Relaxed structures: TaRhCu4

In TaRhCu4, one Rh atom in 4 was replaced by Fe, Ir or Pt. All runs used one cell of 24 atoms, in which the atoms and the lattice relaxed.

Fe substituting for Rh in TaRhCu4 (F-43m), 1 in 4, spin-polarized, relaxed in r2SCAN:
{"group": "P-43m", "cell": {"a": 6.708}, "sites": [["Cu", "4e", 0.1255, 0.1255, 0.8745], ["Cu", "12i", 0.1268, 0.3754, 0.6246], ["Fe", "1b", 0.5, 0.5, 0.5], ["Rh", "3d", 0, 0, 0.5], ["Ta", "4e", 0.2483, 0.2483, 0.2483]]}

Fe substituting for Rh in TaRhCu4 (F-43m), 1 in 4, spin-polarized, relaxed in PBEsol:
{"group": "P-43m", "cell": {"a": 6.671}, "sites": [["Cu", "4e", 0.1255, 0.1255, 0.8745], ["Cu", "12i", 0.127, 0.3755, 0.6245], ["Fe", "1b", 0.5, 0.5, 0.5], ["Rh", "3d", 0, 0, 0.5], ["Ta", "4e", 0.2502, 0.2502, 0.2502]]}

Fe substituting for Rh in TaRhCu4 (F-43m), 1 in 4, spin-polarized, relaxed in r2SCAN+rVV10:
{"group": "P-43m", "cell": {"a": 6.684}, "sites": [["Cu", "4e", 0.1255, 0.1255, 0.8745], ["Cu", "12i", 0.1268, 0.3754, 0.6246], ["Fe", "1b", 0.5, 0.5, 0.5], ["Rh", "3d", 0, 0, 0.5], ["Ta", "4e", 0.2484, 0.2484, 0.2484]]}

Ir substituting for Rh in TaRhCu4 (F-43m), 1 in 4, relaxed in r2SCAN:
{"group": "P-43m", "cell": {"a": 6.706}, "sites": [["Cu", "4e", 0.1252, 0.1252, 0.8748], ["Cu", "12i", 0.1247, 0.3743, 0.6257], ["Ir", "1b", 0.5, 0.5, 0.5], ["Rh", "3d", 0, 0, 0.5], ["Ta", "4e", 0.2513, 0.2513, 0.2513]]}

Ir substituting for Rh in TaRhCu4 (F-43m), 1 in 4, relaxed in PBEsol:
{"group": "P-43m", "cell": {"a": 6.681}, "sites": [["Cu", "4e", 0.1252, 0.1252, 0.8748], ["Cu", "12i", 0.1247, 0.3744, 0.6256], ["Ir", "1b", 0.5, 0.5, 0.5], ["Rh", "3d", 0, 0, 0.5], ["Ta", "4e", 0.2512, 0.2512, 0.2512]]}

Ir substituting for Rh in TaRhCu4 (F-43m), 1 in 4, relaxed in r2SCAN+rVV10:
{"group": "P-43m", "cell": {"a": 6.683}, "sites": [["Cu", "4e", 0.1252, 0.1252, 0.8748], ["Cu", "12i", 0.1247, 0.3743, 0.6257], ["Ir", "1b", 0.5, 0.5, 0.5], ["Rh", "3d", 0, 0, 0.5], ["Ta", "4e", 0.2512, 0.2512, 0.2512]]}

Pt substituting for Rh in TaRhCu4 (F-43m), 1 in 4, relaxed in r2SCAN:
{"group": "P-43m", "cell": {"a": 6.715}, "sites": [["Cu", "4e", 0.1252, 0.1252, 0.8748], ["Cu", "12i", 0.1247, 0.3744, 0.6256], ["Pt", "1b", 0.5, 0.5, 0.5], ["Rh", "3d", 0, 0, 0.5], ["Ta", "4e", 0.248, 0.248, 0.248]]}

Pt substituting for Rh in TaRhCu4 (F-43m), 1 in 4, relaxed in PBEsol:
{"group": "P-43m", "cell": {"a": 6.689}, "sites": [["Cu", "4e", 0.1252, 0.1252, 0.8748], ["Cu", "12i", 0.1247, 0.3744, 0.6256], ["Pt", "1b", 0.5, 0.5, 0.5], ["Rh", "3d", 0, 0, 0.5], ["Ta", "4e", 0.248, 0.248, 0.248]]}

Pt substituting for Rh in TaRhCu4 (F-43m), 1 in 4, relaxed in r2SCAN+rVV10:
{"group": "P-43m", "cell": {"a": 6.692}, "sites": [["Cu", "4e", 0.1252, 0.1252, 0.8748], ["Cu", "12i", 0.1248, 0.3744, 0.6256], ["Pt", "1b", 0.5, 0.5, 0.5], ["Rh", "3d", 0, 0, 0.5], ["Ta", "4e", 0.248, 0.248, 0.248]]}
